Relaxed structures: Ga7AlTe3Se5

Biaxial strain was applied to Ga7AlTe3Se5 in the (0001) plane. Positive strain is tensile. Indices refer to the conventional cell of the ordered crystal (P3m1). The atoms and the rest of the lattice relaxed, so that the only stress is the imposed one.

Ga7AlTe3Se5 (P3m1), relaxed in rev-vdW-DF2 (VASP):
{"group": "P3m1", "cell": {"a": 3.912, "c": 32.716}, "sites": [["Al", "1a", 0, 0, 0.9615], ["Ga", "1a", 0, 0, 0.0379], ["Ga", "1a", 0, 0, 0.469], ["Ga", "1a", 0, 0, 0.5438], ["Ga", "1b", "1/3", "2/3", 0.2157], ["Ga", "1b", "1/3", "2/3", 0.2905], ["Ga", "1c", "2/3", "1/3", 0.7084], ["Ga", "1c", "2/3", "1/3", 0.7832], ["Se", "1a", 0, 0, 0.3251], ["Se", "1a", 0, 0, 0.6741], ["Se", "1b", "1/3", "2/3", 0.5783], ["Se", "1c", "2/3", "1/3", 0.0728], ["Se", "1c", "2/3", "1/3", 0.9283], ["Te", "1a", 0, 0, 0.1741], ["Te", "1a", 0, 0, 0.825], ["Te", "1b", "1/3", "2/3", 0.4273]]}

Ga7AlTe3Se5 (P3m1), -1.5% biaxial strain in the (0001) plane, relaxed in r2SCAN+D3(BJ) (VASP):
{"group": "P3m1", "cell": {"a": 3.819, "c": 33.099}, "sites": [["Al", "1a", 0, 0, 0.9619], ["Ga", "1a", 0, 0, 0.0368], ["Ga", "1a", 0, 0, 0.4695], ["Ga", "1a", 0, 0, 0.5426], ["Ga", "1b", "1/3", "2/3", 0.217], ["Ga", "1b", "1/3", "2/3", 0.2902], ["Ga", "1c", "2/3", "1/3", 0.7095], ["Ga", "1c", "2/3", "1/3", 0.7826], ["Se", "1a", 0, 0, 0.3244], ["Se", "1a", 0, 0, 0.6755], ["Se", "1b", "1/3", "2/3", 0.5768], ["Se", "1c", "2/3", "1/3", 0.0713], ["Se", "1c", "2/3", "1/3", 0.929], ["Te", "1a", 0, 0, 0.1757], ["Te", "1a", 0, 0, 0.8241], ["Te", "1b", "1/3", "2/3", 0.4281]]}

Ga7AlTe3Se5 (P3m1), -1.5% biaxial strain in the (0001) plane, relaxed in rev-vdW-DF2 (VASP):
{"group": "P3m1", "cell": {"a": 3.853, "c": 33.025}, "sites": [["Al", "1a", 0, 0, 0.9618], ["Ga", "1a", 0, 0, 0.0375], ["Ga", "1a", 0, 0, 0.4692], ["Ga", "1a", 0, 0, 0.5432], ["Ga", "1b", "1/3", "2/3", 0.2162], ["Ga", "1b", "1/3", "2/3", 0.2902], ["Ga", "1c", "2/3", "1/3", 0.7089], ["Ga", "1c", "2/3", "1/3", 0.7829], ["Se", "1a", 0, 0, 0.3253], ["Se", "1a", 0, 0, 0.6741], ["Se", "1b", "1/3", "2/3", 0.5782], ["Se", "1c", "2/3", "1/3", 0.0728], ["Se", "1c", "2/3", "1/3", 0.928], ["Te", "1a", 0, 0, 0.1742], ["Te", "1a", 0, 0, 0.8252], ["Te", "1b", "1/3", "2/3", 0.4271]]}

Ga7AlTe3Se5 (P3m1), -0.75% biaxial strain in the (0001) plane, relaxed in r2SCAN+D3(BJ) (VASP):
{"group": "P3m1", "cell": {"a": 3.848, "c": 32.973}, "sites": [["Al", "1a", 0, 0, 0.9618], ["Ga", "1a", 0, 0, 0.037], ["Ga", "1a", 0, 0, 0.4693], ["Ga", "1a", 0, 0, 0.5427], ["Ga", "1b", "1/3", "2/3", 0.2169], ["Ga", "1b", "1/3", "2/3", 0.2904], ["Ga", "1c", "2/3", "1/3", 0.7093], ["Ga", "1c", "2/3", "1/3", 0.7828], ["Se", "1a", 0, 0, 0.3243], ["Se", "1a", 0, 0, 0.6756], ["Se", "1b", "1/3", "2/3", 0.5767], ["Se", "1c", "2/3", "1/3", 0.0712], ["Se", "1c", "2/3", "1/3", 0.9292], ["Te", "1a", 0, 0, 0.1758], ["Te", "1a", 0, 0, 0.824], ["Te", "1b", "1/3", "2/3", 0.4282]]}

Ga7AlTe3Se5 (P3m1), -0.75% biaxial strain in the (0001) plane, relaxed in rev-vdW-DF2 (VASP):
{"group": "P3m1", "cell": {"a": 3.883, "c": 32.869}, "sites": [["Al", "1a", 0, 0, 0.9617], ["Ga", "1a", 0, 0, 0.0377], ["Ga", "1a", 0, 0, 0.4691], ["Ga", "1a", 0, 0, 0.5435], ["Ga", "1b", "1/3", "2/3", 0.216], ["Ga", "1b", "1/3", "2/3", 0.2904], ["Ga", "1c", "2/3", "1/3", 0.7086], ["Ga", "1c", "2/3", "1/3", 0.7831], ["Se", "1a", 0, 0, 0.3252], ["Se", "1a", 0, 0, 0.6741], ["Se", "1b", "1/3", "2/3", 0.5783], ["Se", "1c", "2/3", "1/3", 0.0728], ["Se", "1c", "2/3", "1/3", 0.9282], ["Te", "1a", 0, 0, 0.1741], ["Te", "1a", 0, 0, 0.8251], ["Te", "1b", "1/3", "2/3", 0.4272]]}

Ga7AlTe3Se5 (P3m1), +0.75% biaxial strain in the (0001) plane, relaxed in r2SCAN+D3(BJ) (VASP) (doubtful):
{"group": "P3m1", "cell": {"a": 3.906, "c": 32.67}, "sites": [["Al", "1a", 0, 0, 0.9613], ["Ga", "1a", 0, 0, 0.0373], ["Ga", "1a", 0, 0, 0.469], ["Ga", "1a", 0, 0, 0.5432], ["Ga", "1b", "1/3", "2/3", 0.2165], ["Ga", "1b", "1/3", "2/3", 0.2907], ["Ga", "1c", "2/3", "1/3", 0.7088], ["Ga", "1c", "2/3", "1/3", 0.7831], ["Se", "1a", 0, 0, 0.3242], ["Se", "1a", 0, 0, 0.6757], ["Se", "1b", "1/3", "2/3", 0.5766], ["Se", "1c", "2/3", "1/3", 0.071], ["Se", "1c", "2/3", "1/3", 0.9294], ["Te", "1a", 0, 0, 0.1759], ["Te", "1a", 0, 0, 0.8239], ["Te", "1b", "1/3", "2/3", 0.4284]]}

Ga7AlTe3Se5 (P3m1), +0.75% biaxial strain in the (0001) plane, relaxed in rev-vdW-DF2 (VASP):
{"group": "P3m1", "cell": {"a": 3.942, "c": 32.565}, "sites": [["Al", "1a", 0, 0, 0.9613], ["Ga", "1a", 0, 0, 0.0381], ["Ga", "1a", 0, 0, 0.4688], ["Ga", "1a", 0, 0, 0.5441], ["Ga", "1b", "1/3", "2/3", 0.2154], ["Ga", "1b", "1/3", "2/3", 0.2906], ["Ga", "1c", "2/3", "1/3", 0.7081], ["Ga", "1c", "2/3", "1/3", 0.7834], ["Se", "1a", 0, 0, 0.325], ["Se", "1a", 0, 0, 0.6741], ["Se", "1b", "1/3", "2/3", 0.5784], ["Se", "1c", "2/3", "1/3", 0.0727], ["Se", "1c", "2/3", "1/3", 0.9284], ["Te", "1a", 0, 0, 0.1741], ["Te", "1a", 0, 0, 0.825], ["Te", "1b", "1/3", "2/3", 0.4274]]}

Ga7AlTe3Se5 (P3m1), +1.5% biaxial strain in the (0001) plane, relaxed in r2SCAN+D3(BJ) (VASP):
{"group": "P3m1", "cell": {"a": 3.935, "c": 32.53}, "sites": [["Al", "1a", 0, 0, 0.9612], ["Ga", "1a", 0, 0, 0.0374], ["Ga", "1a", 0, 0, 0.469], ["Ga", "1a", 0, 0, 0.5436], ["Ga", "1b", "1/3", "2/3", 0.2162], ["Ga", "1b", "1/3", "2/3", 0.2908], ["Ga", "1c", "2/3", "1/3", 0.7086], ["Ga", "1c", "2/3", "1/3", 0.7832], ["Se", "1a", 0, 0, 0.324], ["Se", "1a", 0, 0, 0.6757], ["Se", "1b", "1/3", "2/3", 0.5768], ["Se", "1c", "2/3", "1/3", 0.071], ["Se", "1c", "2/3", "1/3", 0.9295], ["Te", "1a", 0, 0, 0.1759], ["Te", "1a", 0, 0, 0.8237], ["Te", "1b", "1/3", "2/3", 0.4286]]}

Ga7AlTe3Se5 (P3m1), +1.5% biaxial strain in the (0001) plane, relaxed in rev-vdW-DF2 (VASP):
{"group": "P3m1", "cell": {"a": 3.971, "c": 32.395}, "sites": [["Al", "1a", 0, 0, 0.961], ["Ga", "1a", 0, 0, 0.0382], ["Ga", "1a", 0, 0, 0.4687], ["Ga", "1a", 0, 0, 0.5444], ["Ga", "1b", "1/3", "2/3", 0.2151], ["Ga", "1b", "1/3", "2/3", 0.2908], ["Ga", "1c", "2/3", "1/3", 0.7079], ["Ga", "1c", "2/3", "1/3", 0.7836], ["Se", "1a", 0, 0, 0.3249], ["Se", "1a", 0, 0, 0.6741], ["Se", "1b", "1/3", "2/3", 0.5785], ["Se", "1c", "2/3", "1/3", 0.0726], ["Se", "1c", "2/3", "1/3", 0.9285], ["Te", "1a", 0, 0, 0.174], ["Te", "1a", 0, 0, 0.825], ["Te", "1b", "1/3", "2/3", 0.4276]]}

Ga7AlTe3Se5 (P3m1), +1.5% biaxial strain in the (0001) plane, other dimensions held, relaxed in r2SCAN+D3(BJ) (VASP):
{"group": "P3m1", "cell": {"a": 3.935, "c": 32.798}, "sites": [["Al", "1a", 0, 0, 0.9619], ["Ga", "1a", 0, 0, 0.0377], ["Ga", "1a", 0, 0, 0.4696], ["Ga", "1a", 0, 0, 0.5437], ["Ga", "1b", "1/3", "2/3", 0.216], ["Ga", "1b", "1/3", "2/3", 0.2901], ["Ga", "1c", "2/3", "1/3", 0.7084], ["Ga", "1c", "2/3", "1/3", 0.7825], ["Se", "1a", 0, 0, 0.3231], ["Se", "1a", 0, 0, 0.6758], ["Se", "1b", "1/3", "2/3", 0.5767], ["Se", "1c", "2/3", "1/3", 0.0709], ["Se", "1c", "2/3", "1/3", 0.9304], ["Te", "1a", 0, 0, 0.176], ["Te", "1a", 0, 0, 0.8228], ["Te", "1b", "1/3", "2/3", 0.4295]]}

Ga7AlTe3Se5 (P3m1), +1.5% biaxial strain in the (0001) plane, other dimensions held, relaxed in rev-vdW-DF2 (VASP):
{"group": "P3m1", "cell": {"a": 3.971, "c": 32.715}, "sites": [["Al", "1a", 0, 0, 0.9615], ["Ga", "1a", 0, 0, 0.038], ["Ga", "1a", 0, 0, 0.469], ["Ga", "1a", 0, 0, 0.544], ["Ga", "1b", "1/3", "2/3", 0.2155], ["Ga", "1b", "1/3", "2/3", 0.2905], ["Ga", "1c", "2/3", "1/3", 0.7082], ["Ga", "1c", "2/3", "1/3", 0.7832], ["Se", "1a", 0, 0, 0.3244], ["Se", "1a", 0, 0, 0.6746], ["Se", "1b", "1/3", "2/3", 0.5778], ["Se", "1c", "2/3", "1/3", 0.0722], ["Se", "1c", "2/3", "1/3", 0.9291], ["Te", "1a", 0, 0, 0.1746], ["Te", "1a", 0, 0, 0.8243], ["Te", "1b", "1/3", "2/3", 0.4281]]}
